Relaxed structures: Ag5In3Sb4

Biaxial strain was applied to Ag5In3Sb4 in the (001) plane. Positive strain is tensile. Indices refer to the conventional cell of the ordered crystal (Pmm2). The atoms and the rest of the lattice relaxed, so that the only stress is the imposed one.

Ag5In3Sb4 (Pmm2), -1.6% biaxial strain in the (001) plane, relaxed in PBEsol (VASP):
{"group": "Pmm2", "cell": {"a": 4.05, "b": 4.075, "c": 16.378}, "sites": [["Ag", "1b", 0, 0.5, 0.8578], ["Ag", "1c", 0.5, 0, 0.1182], ["Ag", "1c", 0.5, 0, 0.4975], ["Ag", "1c", 0.5, 0, 0.859], ["Ag", "1d", 0.5, 0.5, 0.9917], ["In", "1a", 0, 0, 0.2847], ["In", "1a", 0, 0, 0.6614], ["In", "1a", 0, 0, 0.9848], ["Sb", "1b", 0, 0.5, 0.1419], ["Sb", "1b", 0, 0.5, 0.507], ["Sb", "1d", 0.5, 0.5, 0.3643], ["Sb", "1d", 0.5, 0.5, 0.7317]]}

Ag5In3Sb4 (Pmm2), -0.8% biaxial strain in the (001) plane, relaxed in PBEsol (VASP):
{"group": "Pmm2", "cell": {"a": 4.083, "b": 4.109, "c": 16.176}, "sites": [["Ag", "1b", 0, 0.5, 0.8574], ["Ag", "1c", 0.5, 0, 0.1195], ["Ag", "1c", 0.5, 0, 0.4964], ["Ag", "1c", 0.5, 0, 0.8594], ["Ag", "1d", 0.5, 0.5, 0.9917], ["In", "1a", 0, 0, 0.2842], ["In", "1a", 0, 0, 0.6633], ["In", "1a", 0, 0, 0.985], ["Sb", "1b", 0, 0.5, 0.1396], ["Sb", "1b", 0, 0.5, 0.5082], ["Sb", "1d", 0.5, 0.5, 0.3645], ["Sb", "1d", 0.5, 0.5, 0.7309]]}

Ag5In3Sb4 (Pmm2), +0.8% biaxial strain in the (001) plane, relaxed in PBEsol (VASP):
{"group": "Pmm2", "cell": {"a": 4.149, "b": 4.175, "c": 15.817}, "sites": [["Ag", "1b", 0, 0.5, 0.8564], ["Ag", "1c", 0.5, 0, 0.1207], ["Ag", "1c", 0.5, 0, 0.497], ["Ag", "1c", 0.5, 0, 0.8589], ["Ag", "1d", 0.5, 0.5, 0.9911], ["In", "1a", 0, 0, 0.2844], ["In", "1a", 0, 0, 0.6655], ["In", "1a", 0, 0, 0.9845], ["Sb", "1b", 0, 0.5, 0.1372], ["Sb", "1b", 0, 0.5, 0.5095], ["Sb", "1d", 0.5, 0.5, 0.3657], ["Sb", "1d", 0.5, 0.5, 0.7291]]}

Ag5In3Sb4 (Pmm2), +1.6% biaxial strain in the (001) plane, relaxed in PBEsol (VASP):
{"group": "Pmm2", "cell": {"a": 4.182, "b": 4.208, "c": 15.613}, "sites": [["Ag", "1b", 0, 0.5, 0.8554], ["Ag", "1c", 0.5, 0, 0.1209], ["Ag", "1c", 0.5, 0, 0.4979], ["Ag", "1c", 0.5, 0, 0.858], ["Ag", "1d", 0.5, 0.5, 0.9904], ["In", "1a", 0, 0, 0.2852], ["In", "1a", 0, 0, 0.6671], ["In", "1a", 0, 0, 0.9837], ["Sb", "1b", 0, 0.5, 0.1366], ["Sb", "1b", 0, 0.5, 0.5106], ["Sb", "1d", 0.5, 0.5, 0.3666], ["Sb", "1d", 0.5, 0.5, 0.7274]]}

Ag5In3Sb4 (Pmm2), +1.6% biaxial strain in the (001) plane, other dimensions held, relaxed in PBEsol (VASP):
{"group": "Pmm2", "cell": {"a": 4.182, "b": 4.208, "c": 15.997}, "sites": [["Ag", "1b", 0, 0.5, 0.8575], ["Ag", "1c", 0.5, 0, 0.118], ["Ag", "1c", 0.5, 0, 0.4956], ["Ag", "1c", 0.5, 0, 0.8601], ["Ag", "1d", 0.5, 0.5, 0.9904], ["In", "1a", 0, 0, 0.282], ["In", "1a", 0, 0, 0.6673], ["In", "1a", 0, 0, 0.9839], ["Sb", "1b", 0, 0.5, 0.135], ["Sb", "1b", 0, 0.5, 0.5095], ["Sb", "1d", 0.5, 0.5, 0.3682], ["Sb", "1d", 0.5, 0.5, 0.7324]]}
